Relaxed structures: Al5AsSb4

One point defect at a time was put into Al5AsSb4: Al vacancy (next to 4 Sb); Al-on-Sb antisite; H interstitial. The perfect cell has 40 atoms. Its lattice was held, and the atoms relaxed.

A neutral Al vacancy (next to 4 Sb) in Al5AsSb4 (I-4), 40-atom cell, spin-polarized, relaxed in r2SCAN:
{"group": "I-4", "cell": {"a": 13.581, "c": 12.152}, "sites": [["Al", "2a", 0, 0, 0], ["Al", "2c", 0, 0.5, 0.25], ["Al", "2d", 0, 0.5, 0.75], ["Al", "8g", 0.1054, 0.3004, 0.9913], ["Al", "8g", 0.106, 0.8009, 0.7401], ["Al", "8g", 0.1068, 0.2888, 0.4936], ["Al", "8g", 0.108, 0.8007, 0.2436], ["As", "8g", 0.2483, 0.7487, 0.6254], ["Sb", "8g", 0.0466, 0.135, 0.6186], ["Sb", "8g", 0.05, 0.6533, 0.3755], ["Sb", "8g", 0.051, 0.1537, 0.124], ["Sb", "8g", 0.056, 0.6521, 0.8736]]}

A neutral Al vacancy (next to 4 Sb) in Al5AsSb4 (I-4), 40-atom cell, spin-polarized, relaxed in PBEsol:
{"group": "I-4", "cell": {"a": 13.542, "c": 12.119}, "sites": [["Al", "2a", 0, 0, 0], ["Al", "2c", 0, 0.5, 0.25], ["Al", "2d", 0, 0.5, 0.75], ["Al", "8g", 0.1043, 0.8018, 0.7383], ["Al", "8g", 0.1046, 0.3007, 0.9912], ["Al", "8g", 0.1076, 0.2875, 0.494], ["Al", "8g", 0.1082, 0.8023, 0.2454], ["As", "8g", 0.2478, 0.2519, 0.8738], ["Sb", "8g", 0.045, 0.1287, 0.6128], ["Sb", "8g", 0.0494, 0.6537, 0.376], ["Sb", "8g", 0.0509, 0.1537, 0.1248], ["Sb", "8g", 0.057, 0.6525, 0.8732]]}

A neutral Al-on-Sb antisite in Al5AsSb4 (I-4), 40-atom cell, relaxed in r2SCAN:
40
Lattice="0 -9.6034 -6.0761 0 -9.6034 6.0761 -9.6034 0 -6.0761" pbc="T T T"
Al -9.593 -9.611 -9.114
Al -6.774 -13.438 -7.639
As -4.792 -9.594 -7.606
Sb -8.638 -7.647 -7.59
Al -2.971 -10.501 -6.173
Al -6.626 -8.706 -6.181
Al -4.867 -14.319 -6.103
Al -4.808 -4.817 -6.074
Al -8.631 -12.661 -5.998
Al -8.692 -2.965 -5.974
Sb -5.772 -16.34 -4.568
Sb -7.636 -10.588 -4.578
Sb -3.831 -12.43 -4.542
Sb -1.957 -8.634 -4.548
Sb -5.802 -6.756 -4.543
Sb -7.616 -0.987 -4.532
Al -7.777 -15.316 -3.133
Al -1.82 -13.491 -3.132
Al -7.786 -5.638 -3.11
Al -1.841 -3.9 -3.133
Al -9.595 -9.618 -3.05
Al -3.889 -17.359 -2.95
Al -5.712 -11.43 -2.933
Al -3.911 -7.767 -2.943
Al -5.687 -1.889 -2.884
Sb -2.837 -15.367 -1.52
Sb -6.762 -13.439 -1.519
Sb -0.929 -11.577 -1.503
As -4.802 -9.602 -1.512
Sb -8.622 -7.645 -1.526
Sb -2.889 -5.754 -1.512
Sb -0.969 -1.96 -1.519
Al -2.964 -10.515 -0.104
Al -6.628 -8.687 -0.089
Al -0.902 -16.247 0.097
Al -0.924 -6.628 0.088
As -0.007 -14.421 1.531
Sb -3.826 -12.455 1.507
Sb -1.955 -8.637 1.514
As -0.026 -4.8 1.5

A neutral Al-on-Sb antisite in Al5AsSb4 (I-4), 40-atom cell, relaxed in PBEsol:
40
Lattice="0 -9.5757 -6.0593 0 -9.5757 6.0593 -9.5757 0 -6.0593" pbc="T T T"
Al -9.562 -9.586 -9.089
Al -6.76 -13.4 -7.626
As -4.776 -9.565 -7.589
Sb -8.613 -7.624 -7.568
Al -2.961 -10.471 -6.156
Al -6.606 -8.682 -6.167
Al -4.867 -14.269 -6.089
Al -4.795 -4.805 -6.056
Al -8.596 -12.631 -5.98
Al -8.664 -2.953 -5.955
Sb -5.752 -16.291 -4.557
Sb -7.613 -10.558 -4.568
Sb -3.821 -12.394 -4.527
Sb -1.953 -8.61 -4.533
Sb -5.79 -6.739 -4.529
Sb -7.585 -0.984 -4.516
Al -7.753 -15.272 -3.125
Al -1.814 -13.448 -3.122
Al -7.766 -5.621 -3.104
Al -1.841 -3.89 -3.123
Al -9.566 -9.592 -3.041
Al -3.876 -17.303 -2.942
Al -5.696 -11.397 -2.923
Al -3.901 -7.743 -2.935
Al -5.668 -1.889 -2.869
Sb -2.825 -15.319 -1.515
Sb -6.743 -13.402 -1.515
Sb -0.917 -11.545 -1.493
As -4.789 -9.573 -1.507
Sb -8.597 -7.622 -1.525
Sb -2.888 -5.735 -1.504
Sb -0.966 -1.958 -1.513
Al -2.952 -10.485 -0.108
Al -6.611 -8.66 -0.088
Al -0.898 -16.202 0.097
Al -0.926 -6.611 0.084
As -0.009 -14.379 1.529
Sb -3.817 -12.417 1.501
Sb -1.95 -8.614 1.509
As -0.029 -4.787 1.493

A neutral H interstitial in Al5AsSb4 (I-4), 40-atom cell, spin-polarized, relaxed in r2SCAN:
41
Lattice="0 -9.6034 -6.0761 0 -9.6034 6.0761 -9.6034 0 -6.0761" pbc="T T T"
Sb -6.84 -13.489 -7.692
As -4.823 -9.641 -7.635
Sb -8.65 -7.677 -7.613
Al -2.938 -10.456 -6.247
Al -6.635 -8.719 -6.204
Al -8.662 -12.59 -5.966
Al -8.715 -3.02 -6.004
H -4.515 -13.438 -5.32
As -9.6 -14.409 -4.573
Sb -7.61 -10.589 -4.566
Sb -1.934 -8.623 -4.602
Sb -5.773 -6.794 -4.589
Sb -7.681 -1.027 -4.576
Sb -5.827 -16.446 -4.542
Sb -3.58 -12.031 -4.246
Al -7.816 -5.769 -3.21
Al -1.847 -3.919 -3.174
Al -7.797 -15.332 -3.144
Al -1.759 -13.537 -3.093
Al -9.6 -9.642 -3.066
Al -0.018 -9.638 -3.056
Al -3.902 -17.417 -2.971
Al -3.898 -7.83 -2.989
Al -5.727 -1.876 -2.975
Al -5.728 -11.386 -2.868
Sb -2.84 -5.834 -1.595
Sb -0.973 -2 -1.554
Sb -2.859 -15.408 -1.548
Sb -6.766 -13.46 -1.543
Sb -0.938 -11.582 -1.486
As -4.826 -9.573 -1.472
Sb -8.654 -7.674 -1.548
Al -4.956 -5.078 -0.218
Al -2.983 -10.541 -0.115
Al -6.69 -8.734 -0.083
Al -4.812 -14.436 -0.028
Al -0.9 -16.221 0.071
Al -0.945 -6.686 0.063
Sb -3.85 -12.479 1.49
Sb -1.965 -8.68 1.502
As -0.036 -4.857 1.463

A neutral H interstitial in Al5AsSb4 (I-4), 40-atom cell, spin-polarized, relaxed in PBEsol:
41
Lattice="0 -9.5757 -6.0593 0 -9.5757 6.0593 -9.5757 0 -6.0593" pbc="T T T"
Sb -6.834 -13.439 -7.681
As -4.814 -9.614 -7.614
Sb -8.629 -7.656 -7.597
Al -2.922 -10.422 -6.24
Al -6.621 -8.691 -6.189
Al -4.798 -4.819 -6.084
Al -8.683 -3.009 -5.985
Al -8.648 -12.551 -5.949
H -4.564 -13.328 -5.279
As -9.574 -14.371 -4.559
Sb -7.581 -10.563 -4.558
Sb -1.939 -8.609 -4.575
Sb -5.753 -6.778 -4.573
Sb -7.653 -1.017 -4.569
Sb -5.799 -16.392 -4.518
Sb -3.566 -12.036 -4.255
Al -7.787 -5.758 -3.199
Al -1.84 -3.901 -3.167
Al -7.775 -15.285 -3.132
Al -1.74 -13.528 -3.084
Al -9.561 -9.616 -3.055
Al -0.016 -9.615 -3.05
Al -3.879 -17.373 -2.96
Al -3.892 -7.795 -2.969
Al -5.711 -1.866 -2.972
Al -5.705 -11.353 -2.856
Sb -2.832 -5.8 -1.583
Sb -2.851 -15.374 -1.535
Sb -6.743 -13.423 -1.54
Sb -0.946 -11.554 -1.496
As -4.803 -9.543 -1.47
Sb -8.628 -7.651 -1.539
Sb -0.96 -1.997 -1.549
Al -4.961 -5.06 -0.228
Al -2.971 -10.515 -0.118
Al -6.662 -8.697 -0.087
Al -0.899 -16.186 0.079
Al -0.943 -6.671 0.06
Sb -3.839 -12.442 1.485
Sb -1.951 -8.663 1.497
As -0.024 -4.851 1.451
